Relaxed structures: ZnSnN2

A uniaxial stress strained ZnSnN2 along [001]. Positive strain is tensile. The atoms and the rest of the lattice relaxed, so that the only stress is the imposed one.

ZnSnN2 (I-42d), -1% uniaxial strain along [001], relaxed in r2SCAN (VASP):
{"group": "I-42d", "cell": {"a": 4.77, "c": 9.488}, "sites": [["N", "8d", 0.2469, 0.75, 0.125], ["Sn", "4b", 0, 0, 0.5], ["Zn", "4a", 0, 0, 0]]}

ZnSnN2 (I-42d), -1% uniaxial strain along [001], relaxed in PBEsol (Quantum ESPRESSO):
{"group": "I-42d", "cell": {"a": 4.755, "c": 9.471}, "sites": [["N", "8d", 0.2445, 0.75, 0.125], ["Sn", "4b", 0, 0, 0.5], ["Zn", "4a", 0, 0, 0]]}

ZnSnN2 (I-42d), +1% uniaxial strain along [001], relaxed in r2SCAN (VASP):
{"group": "I-42d", "cell": {"a": 4.732, "c": 9.68}, "sites": [["N", "8d", 0.2468, 0.75, 0.125], ["Sn", "4b", 0, 0, 0.5], ["Zn", "4a", 0, 0, 0]]}

ZnSnN2 (I-42d), +1% uniaxial strain along [001], relaxed in PBEsol (Quantum ESPRESSO):
{"group": "I-42d", "cell": {"a": 4.717, "c": 9.663}, "sites": [["N", "8d", 0.2444, 0.75, 0.125], ["Sn", "4b", 0, 0, 0.5], ["Zn", "4a", 0, 0, 0]]}

ZnSnN2 (I-42d), +2% uniaxial strain along [001], relaxed in r2SCAN (VASP):
{"group": "I-42d", "cell": {"a": 4.714, "c": 9.776}, "sites": [["N", "8d", 0.2468, 0.75, 0.125], ["Sn", "4b", 0, 0, 0.5], ["Zn", "4a", 0, 0, 0]]}

ZnSnN2 (I-42d), +2% uniaxial strain along [001], relaxed in PBEsol (Quantum ESPRESSO):
{"group": "I-42d", "cell": {"a": 4.698, "c": 9.758}, "sites": [["N", "8d", 0.2444, 0.75, 0.125], ["Sn", "4b", 0, 0, 0.5], ["Zn", "4a", 0, 0, 0]]}

ZnSnN2 (I-42d), +2% uniaxial strain along [001], other dimensions held, relaxed in r2SCAN (VASP):
{"group": "I-42d", "cell": {"a": 4.751, "c": 9.776}, "sites": [["N", "8d", 0.2477, 0.75, 0.125], ["Sn", "4b", 0, 0, 0.5], ["Zn", "4a", 0, 0, 0]]}

ZnSnN2 (I-42d), +2% uniaxial strain along [001], other dimensions held, relaxed in PBEsol (Quantum ESPRESSO):
{"group": "I-42d", "cell": {"a": 4.735, "c": 9.758}, "sites": [["N", "8d", 0.2453, 0.75, 0.125], ["Sn", "4b", 0, 0, 0.5], ["Zn", "4a", 0, 0, 0]]}
